Relaxed structures: CrN

In CrN, one Cr atom in 16 was replaced by Al, Ti or In. All runs used one cell of 32 atoms, in which the atoms and the lattice relaxed.

Al substituting for Cr in CrN (Fm-3m), 1 in 16, spin-polarized, not the ground state, relaxed in PBEsol:
{"group": "Im-3m", "cell": {"a": 8.115}, "sites": [["Al", "2a", 0, 0, 0], ["Cr", "6b", 0, 0, 0.5], ["Cr", "24h", 0, 0.2547, 0.2547], ["N", "8c", 0.25, 0.25, 0.25], ["N", "12d", 0, 0.25, 0.5], ["N", "12e", 0, 0, 0.2463]]}

Al substituting for Cr in CrN (Fm-3m), 1 in 16, spin-polarized, not the ground state, relaxed in HSE06 (doubtful):
{"group": "Im-3m", "cell": {"a": 8.341}, "sites": [["Al", "2a", 0, 0, 0], ["Cr", "6b", 0, 0, 0.5], ["Cr", "24h", 0, 0.2496, 0.2496], ["N", "8c", 0.25, 0.25, 0.25], ["N", "12d", 0, 0.25, 0.5], ["N", "12e", 0, 0, 0.247]]}

Ti substituting for Cr in CrN (Fm-3m), 1 in 16, spin-polarized, not the ground state, relaxed in PBEsol:
{"group": "Im-3m", "cell": {"a": 8.132}, "sites": [["Cr", "6b", 0, 0, 0.5], ["Cr", "24h", 0, 0.2502, 0.2502], ["N", "8c", 0.25, 0.25, 0.25], ["N", "12d", 0, 0.25, 0.5], ["N", "12e", 0, 0, 0.2543], ["Ti", "2a", 0, 0, 0]]}

Ti substituting for Cr in CrN (Fm-3m), 1 in 16, spin-polarized, not the ground state, relaxed in HSE06 (doubtful):
{"group": "Im-3m", "cell": {"a": 8.344}, "sites": [["Cr", "6b", 0, 0, 0.5], ["Cr", "24h", 0, 0.2505, 0.2505], ["N", "8c", 0.25, 0.25, 0.25], ["N", "12d", 0, 0.25, 0.5], ["N", "12e", 0, 0, 0.2496], ["Ti", "2a", 0, 0, 0]]}

In substituting for Cr in CrN (Fm-3m), 1 in 16, spin-polarized, not the ground state, relaxed in PBEsol:
{"group": "Im-3m", "cell": {"a": 8.21}, "sites": [["Cr", "6b", 0, 0, 0.5], ["Cr", "24h", 0, 0.2587, 0.2587], ["In", "2a", 0, 0, 0], ["N", "8c", 0.25, 0.25, 0.25], ["N", "12d", 0, 0.25, 0.5], ["N", "12e", 0, 0, 0.2631]]}

In substituting for Cr in CrN (Fm-3m), 1 in 16, spin-polarized, not the ground state, relaxed in HSE06 (doubtful):
{"group": "Im-3m", "cell": {"a": 8.419}, "sites": [["Cr", "6b", 0, 0, 0.5], ["Cr", "24h", 0, 0.2514, 0.2514], ["In", "2a", 0, 0, 0], ["N", "8c", 0.25, 0.25, 0.25], ["N", "12d", 0, 0.25, 0.5], ["N", "12e", 0, 0, 0.261]]}
